Relaxed structures: Na3Sb

Films of Na3Sb with (0001) faces were cut to different thicknesses. Each has the bulk's composition, and bare surfaces. The in-plane lattice was held at the bulk's, and all atoms relaxed.

The (0001) surface of Na3Sb (P63/mmc), 4.7 Å film, relaxed in PBEsol (GPAW):
4
Lattice="5.3082 0 0 -2.6541 4.5971 0 0 0 16.1692" pbc="T T F"
Na 0 3.065 6.575
Na 0 0 8.085
Sb 2.654 1.532 8.085
Na 0 3.065 9.594

The (0001) surface of Na3Sb (P63/mmc), 9.5 Å film, relaxed in PBEsol (GPAW):
8
Lattice="5.3082 0 0 -2.6541 4.5971 0 0 0 20.901" pbc="T T F"
Na 0 3.065 6.646
Sb 2.654 1.532 8.009
Na 0 0 8.176
Na 0 3.065 9.74
Na 2.654 1.532 11.161
Na 0 0 12.725
Sb 0 3.065 12.892
Na 2.654 1.532 14.255

The (0001) surface of Na3Sb (P63/mmc), 14.2 Å film, relaxed in PBEsol (GPAW):
12
Lattice="5.3082 0 0 -2.6541 4.5971 0 0 0 25.6329" pbc="T T F"
Na 0 3.065 6.637
Sb 2.654 1.532 8.023
Na 0 0 8.183
Na 0 3.065 9.707
Na 2.654 1.532 11.213
Na 0 0 12.816
Sb 0 3.065 12.816
Na 2.654 1.532 14.42
Na 0 3.065 15.926
Na 0 0 17.45
Sb 2.654 1.532 17.61
Na 0 3.065 18.996

The (0001) surface of Na3Sb (P63/mmc), 18.9 Å film, relaxed in PBEsol (GPAW):
16
Lattice="5.3082 0 0 -2.6541 4.5971 0 0 0 30.3647" pbc="T T F"
Na 0 3.065 6.643
Sb 2.654 1.532 8.026
Na 0 0 8.187
Na 0 3.065 9.716
Na 2.654 1.532 11.209
Na 0 0 12.823
Sb 0 3.065 12.831
Na 2.654 1.532 14.391
Na 0 3.065 15.974
Na 0 0 17.542
Sb 2.654 1.532 17.534
Na 0 3.065 19.155
Na 2.654 1.532 20.648
Na 0 0 22.177
Sb 0 3.065 22.338
Na 2.654 1.532 23.722
